Relaxed structures: HfZr3N4

The Zr and Hf atoms of HfZr3N4 were arranged in different patterns on the sites that they share. All patterns used one cell of 16 atoms with 8 of these sites, and the atoms and the lattice relaxed.

HfZr3N4 (P-3m1), P-3m1 order with 25% unlike pairs, relaxed in r2SCAN (VASP):
{"group": "P-3m1", "cell": {"a": 3.173, "c": 21.885}, "sites": [["Hf", "2d", "1/3", "2/3", 0.8128], ["N", "1a", 0, 0, 0], ["N", "1b", 0, 0, 0.5], ["N", "2c", 0, 0, 0.1262], ["N", "2c", 0, 0, 0.2481], ["N", "2c", 0, 0, 0.3743], ["Zr", "2d", "1/3", "2/3", 0.0628], ["Zr", "2d", "1/3", "2/3", 0.3117], ["Zr", "2d", "1/3", "2/3", 0.5627]]}

HfZr3N4 (P-3m1), P-3m1 order with 25% unlike pairs, relaxed in PBEsol (VASP):
{"group": "P-3m1", "cell": {"a": 3.153, "c": 21.713}, "sites": [["Hf", "2d", "1/3", "2/3", 0.8127], ["N", "1a", 0, 0, 0], ["N", "1b", 0, 0, 0.5], ["N", "2c", 0, 0, 0.126], ["N", "2c", 0, 0, 0.2483], ["N", "2c", 0, 0, 0.3744], ["Zr", "2d", "1/3", "2/3", 0.0627], ["Zr", "2d", "1/3", "2/3", 0.3118], ["Zr", "2d", "1/3", "2/3", 0.5627]]}

HfZr3N4 (P-6m2), relaxed in r2SCAN (VASP):
{"group": "P-6m2", "cell": {"a": 3.173, "c": 21.887}, "sites": [["Hf", "2i", "2/3", "1/3", 0.1245], ["N", "2g", 0, 0, 0.0634], ["N", "2g", 0, 0, 0.1853], ["N", "2g", 0, 0, 0.3115], ["N", "2g", 0, 0, 0.4372], ["Zr", "1c", "1/3", "2/3", 0], ["Zr", "1d", "1/3", "2/3", 0.5], ["Zr", "2h", "1/3", "2/3", 0.2489], ["Zr", "2i", "2/3", "1/3", 0.3745]]}

HfZr3N4 (P-6m2), relaxed in PBEsol (VASP):
{"group": "P-6m2", "cell": {"a": 3.153, "c": 21.714}, "sites": [["Hf", "2i", "2/3", "1/3", 0.1245], ["N", "2g", 0, 0, 0.0632], ["N", "2g", 0, 0, 0.1855], ["N", "2g", 0, 0, 0.3115], ["N", "2g", 0, 0, 0.4372], ["Zr", "1c", "1/3", "2/3", 0], ["Zr", "1d", "1/3", "2/3", 0.5], ["Zr", "2h", "1/3", "2/3", 0.2491], ["Zr", "2i", "2/3", "1/3", 0.3745]]}

HfZr3N4 (P-3m1), P-3m1 order with 12% unlike pairs, relaxed in r2SCAN (VASP):
{"group": "P-3m1", "cell": {"a": 3.173, "c": 21.888}, "sites": [["Hf", "2d", "1/3", "2/3", 0.4383], ["N", "1a", 0, 0, 0], ["N", "1b", 0, 0, 0.5], ["N", "2c", 0, 0, 0.1257], ["N", "2c", 0, 0, 0.2514], ["N", "2c", 0, 0, 0.3776], ["Zr", "2d", "1/3", "2/3", 0.1883], ["Zr", "2d", "1/3", "2/3", 0.6862], ["Zr", "2d", "1/3", "2/3", 0.9372]]}

HfZr3N4 (P-3m1), P-3m1 order with 12% unlike pairs, relaxed in PBEsol (VASP):
{"group": "P-3m1", "cell": {"a": 3.153, "c": 21.717}, "sites": [["Hf", "2d", "1/3", "2/3", 0.4382], ["N", "1a", 0, 0, 0], ["N", "1b", 0, 0, 0.5], ["N", "2c", 0, 0, 0.1256], ["N", "2c", 0, 0, 0.2513], ["N", "2c", 0, 0, 0.3773], ["Zr", "2d", "1/3", "2/3", 0.1882], ["Zr", "2d", "1/3", "2/3", 0.6863], ["Zr", "2d", "1/3", "2/3", 0.9373]]}
